Relaxed structures: HfZr3N4

In HfZr3N4, one N atom in 16 (site 5 of 5) was replaced by C or Se. All runs used one cell of 32 atoms, in which the atoms and the lattice relaxed.

HfZr3N4 (P-1), relaxed in PBEsol:
{"group": "P-1", "cell": {"a": 3.203, "b": 7.186, "c": 8.498, "alpha": 85.19, "beta": 79.21, "gamma": 77.22}, "sites": [["Hf", "2i", 0.4377, 0.9375, 0.1874], ["N", "1a", 0, 0, 0], ["N", "1h", 0.5, 0.5, 0.5], ["N", "2i", 0.1227, 0.1241, 0.6306], ["N", "2i", 0.2529, 0.2447, 0.2496], ["N", "2i", 0.3782, 0.3693, 0.8743], ["Zr", "2i", 0.0642, 0.5599, 0.3121], ["Zr", "2i", 0.1897, 0.6839, 0.9363], ["Zr", "2i", 0.3133, 0.8122, 0.561]]}

C substituting for N (site 5 of 5) in HfZr3N4 (P-1), 1 in 16, relaxed in PBEsol:
{"group": "P-1", "cell": {"a": 6.423, "b": 7.194, "c": 8.518, "alpha": 85.15, "beta": 79.07, "gamma": 77.07}, "sites": [["C", "1h", 0.5, 0.5, 0.5], ["Hf", "2i", 0.0309, 0.0633, 0.8134], ["Hf", "2i", 0.4693, 0.9363, 0.1869], ["N", "1g", 0, 0.5, 0.5], ["N", "2i", 0.0612, 0.6314, 0.1239], ["N", "2i", 0.1225, 0.7572, 0.7505], ["N", "2i", 0.1876, 0.8778, 0.3694], ["N", "2i", 0.2501, 0.0002, 0.0002], ["N", "2i", 0.3105, 0.1241, 0.631], ["N", "2i", 0.3761, 0.2432, 0.2498], ["N", "2i", 0.4389, 0.3694, 0.8753], ["Zr", "2i", 0.0927, 0.1897, 0.439], ["Zr", "2i", 0.1551, 0.3162, 0.064], ["Zr", "2i", 0.2187, 0.441, 0.6879], ["Zr", "2i", 0.2828, 0.56, 0.3123], ["Zr", "2i", 0.3455, 0.684, 0.9352], ["Zr", "2i", 0.4073, 0.8102, 0.5605]]}

Se substituting for N (site 5 of 5) in HfZr3N4 (P-1), 1 in 16, relaxed in PBEsol:
{"group": "P-1", "cell": {"a": 6.498, "b": 7.282, "c": 8.611, "alpha": 85.14, "beta": 79.1, "gamma": 77.01}, "sites": [["Hf", "2i", 0.0303, 0.06, 0.8136], ["Hf", "2i", 0.4687, 0.9339, 0.188], ["N", "1g", 0, 0.5, 0.5], ["N", "2i", 0.0647, 0.6372, 0.1098], ["N", "2i", 0.1227, 0.7588, 0.7497], ["N", "2i", 0.1866, 0.8775, 0.3673], ["N", "2i", 0.2514, 0.9988, 0.9997], ["N", "2i", 0.3046, 0.135, 0.637], ["N", "2i", 0.3771, 0.2413, 0.2484], ["N", "2i", 0.4398, 0.3695, 0.8763], ["Se", "1h", 0.5, 0.5, 0.5], ["Zr", "2i", 0.0931, 0.1905, 0.44], ["Zr", "2i", 0.1562, 0.3129, 0.0635], ["Zr", "2i", 0.1914, 0.4347, 0.7072], ["Zr", "2i", 0.2623, 0.5651, 0.2935], ["Zr", "2i", 0.346, 0.6841, 0.9338], ["Zr", "2i", 0.399, 0.8425, 0.5644]]}
